Relaxed structures: BaSrPt

One point defect at a time was put into BaSrPt: Sr vacancy; Ba vacancy. The perfect cell has 27 atoms. Its lattice was held, and the atoms relaxed.

BaSrPt (P3m1), relaxed in PBEsol:
{"group": "P3m1", "cell": {"a": 4.415, "c": 7.116}, "sites": [["Ba", "1a", 0, 0, 0.0026], ["Pt", "1b", "1/3", "2/3", 0.236], ["Sr", "1c", "2/3", "1/3", 0.4566]]}

A neutral Sr vacancy in BaSrPt (P3m1), 27-atom cell, relaxed in r2SCAN:
{"group": "R3m", "cell": {"a": 13.449, "c": 21.983}, "sites": [["Ba", "9b", 0.1087, 0.2174, 0.8943], ["Ba", "9b", 0.1105, 0.5553, 0.8899], ["Ba", "9b", 0.1106, 0.5553, 0.2232], ["Pt", "9b", 0.2185, 0.437, 0.633], ["Pt", "9b", 0.222, 0.444, 0.301], ["Pt", "9b", 0.2221, 0.4442, 0.9671], ["Sr", "3a", 0, 0, 0.3728], ["Sr", "3a", 0, 0, 0.7071], ["Sr", "18c", 0.0014, 0.3342, 0.3732]]}

A neutral Sr vacancy in BaSrPt (P3m1), 27-atom cell, relaxed in PBEsol:
{"group": "R3m", "cell": {"a": 13.246, "c": 21.348}, "sites": [["Ba", "9b", 0.1086, 0.2173, 0.8933], ["Ba", "9b", 0.1096, 0.5548, 0.223], ["Ba", "9b", 0.111, 0.2221, 0.2221], ["Pt", "9b", 0.2198, 0.4396, 0.6339], ["Pt", "9b", 0.2217, 0.4435, 0.3005], ["Pt", "9b", 0.2222, 0.4444, 0.9666], ["Sr", "3a", 0, 0, 0.3739], ["Sr", "3a", 0, 0, 0.7074], ["Sr", "18c", 0.0012, 0.3338, 0.3742]]}

A neutral Ba vacancy in BaSrPt (P3m1), 27-atom cell, relaxed in r2SCAN:
{"group": "R3m", "cell": {"a": 13.449, "c": 21.983}, "sites": [["Ba", "3a", 0, 0, 0.3347], ["Ba", "3a", 0, 0, 0.6686], ["Ba", "18c", 0.0014, 0.3305, 0.0025], ["Pt", "9b", 0.1064, 0.5532, 0.7465], ["Pt", "9b", 0.1101, 0.5551, 0.0784], ["Pt", "9b", 0.1108, 0.5554, 0.4125], ["Sr", "9b", 0.2178, 0.1089, 0.1488], ["Sr", "9b", 0.2219, 0.4438, 0.1516], ["Sr", "9b", 0.2221, 0.4441, 0.4844]]}

A neutral Ba vacancy in BaSrPt (P3m1), 27-atom cell, relaxed in PBEsol:
{"group": "R3m", "cell": {"a": 13.246, "c": 21.348}, "sites": [["Ba", "3a", 0, 0, 0.3347], ["Ba", "3a", 0, 0, 0.6678], ["Ba", "18c", 0.0012, 0.3309, 0.0018], ["Pt", "9b", 0.1083, 0.5542, 0.7452], ["Pt", "9b", 0.1097, 0.5549, 0.0785], ["Pt", "9b", 0.1109, 0.5555, 0.4124], ["Sr", "9b", 0.2177, 0.1088, 0.1499], ["Sr", "9b", 0.2213, 0.4426, 0.1522], ["Sr", "9b", 0.2219, 0.111, 0.8192]]}
